Relaxed structures: Cu2O

In Cu2O, one Cu atom in 16 was replaced by Cr or Ru. All runs used one cell of 24 atoms, in which the atoms and the lattice relaxed.

Cr substituting for Cu in Cu2O (Pn-3m), 1 in 16, spin-polarized, relaxed in r2SCAN (VASP):
{"group": "R-3m", "cell": {"a": 12.095, "c": 7.412}, "sites": [["Cr", "3b", 0, 0, 0.5], ["Cu", "9d", 0, 0.5, 0.5], ["Cu", "18g", 0, 0.2464, 0.5], ["Cu", "18h", 0.0838, 0.1676, 0.16], ["O", "6c", 0, 0, 0.2345], ["O", "18h", 0.0015, 0.5008, 0.2513]]}

Cr substituting for Cu in Cu2O (Pn-3m), 1 in 16, spin-polarized, relaxed in PBEsol (Quantum ESPRESSO):
{"group": "R-3m", "cell": {"a": 12.06, "c": 7.259}, "sites": [["Cr", "3b", 0, 0, 0.5], ["Cu", "9d", 0, 0.5, 0.5], ["Cu", "18g", 0, 0.2452, 0.5], ["Cu", "18h", 0.0839, 0.1677, 0.1626], ["O", "6c", 0, 0, 0.2339], ["O", "18h", 0.0012, 0.5006, 0.2483]]}

Ru substituting for Cu in Cu2O (Pn-3m), 1 in 16, spin-polarized, relaxed in r2SCAN (VASP):
{"group": "R-3m", "cell": {"a": 12.197, "c": 7.259}, "sites": [["Cu", "9d", 0, 0.5, 0.5], ["Cu", "18g", 0, 0.2349, 0.5], ["Cu", "18h", 0.0849, 0.1698, 0.1664], ["O", "6c", 0, 0, 0.2254], ["O", "18h", 0.0018, 0.5009, 0.2475], ["Ru", "3b", 0, 0, 0.5]]}

Ru substituting for Cu in Cu2O (Pn-3m), 1 in 16, spin-polarized, relaxed in PBEsol (Quantum ESPRESSO):
{"group": "R-3m", "cell": {"a": 12.225, "c": 7.016}, "sites": [["Cu", "9d", 0, 0.5, 0.5], ["Cu", "18g", 0, 0.2324, 0.5], ["Cu", "18h", 0.0848, 0.1696, 0.1693], ["O", "6c", 0, 0, 0.2201], ["O", "18h", 0.0014, 0.5007, 0.241], ["Ru", "3b", 0, 0, 0.5]]}
